SrSbSe3 (R-3)

This crystal was derived from MgSbSe3 (R-3; itself made from MgPSe3 by substitution) by replacing Mg by Sr.

How was it computed?
The geometry is from PBE+D3(BJ) (VASP, 450 eV cutoff) under symmetry constraints. Single-point runs followed with the hybrid PBE0@PBE (GPAW). Values from the machine-learned potential PET-OMAD-S+D3(BJ) follow a separate relaxation.

Computing times, on virtual CPUs of a shared server
Method | k-points | One run
PBE+D3(BJ) (VASP) | 5×5×5 | not given
PBE0@PBE (GPAW) | 3×3×3 | 2.8 min on 4 CPUs
PET-OMAD-S+D3(BJ) | n/a | under 1 s on 1 CPU
One run is the wall time to compute the 10-atom cell from scratch, at fixed geometry with those k-points, plus any analysis of its bands, orbitals and charges, which differs between methods.

The PBE0@PBE k-mesh misses a band edge, which was reached by a step of 0.22 eV along the PBE+D3(BJ) bands.

Where are the atoms?
data_SrSbSe3
_symmetry_space_group_name_H-M 'R-3'
_symmetry_Int_Tables_number 148
_cell_length_a 7.185
_cell_length_b 7.185
_cell_length_c 21.178
_cell_angle_alpha 90
_cell_angle_beta 90
_cell_angle_gamma 120
loop_
_atom_site_label
_atom_site_fract_x
_atom_site_fract_y
_atom_site_fract_z
Sr1 0 0 0.1893
Se1 0.2678 0.2975 0.0737
Sb1 0 0 0.4337

What does the calculation predict?
Property | PBE+D3(BJ) | PBE0@PBE | PET-OMAD-S+D3(BJ)
Band gap (eV) | 1.23 | 2.60 | n/a
Formation energy (eV/atom) | −0.769 | n/a | −0.732
Volume per atom (Å³) | 31.56 | n/a | 29.41
Bulk modulus (GPa) | n/a | n/a | 25

In PBE+D3(BJ) the gap is indirect; the valence edge is mainly Se p; the conduction edge is mainly Se p and Sb s.

What is known of its stability?
At 0 K, PET-OMAD-S+D3(BJ) finds a vibration that is very soft or unstable.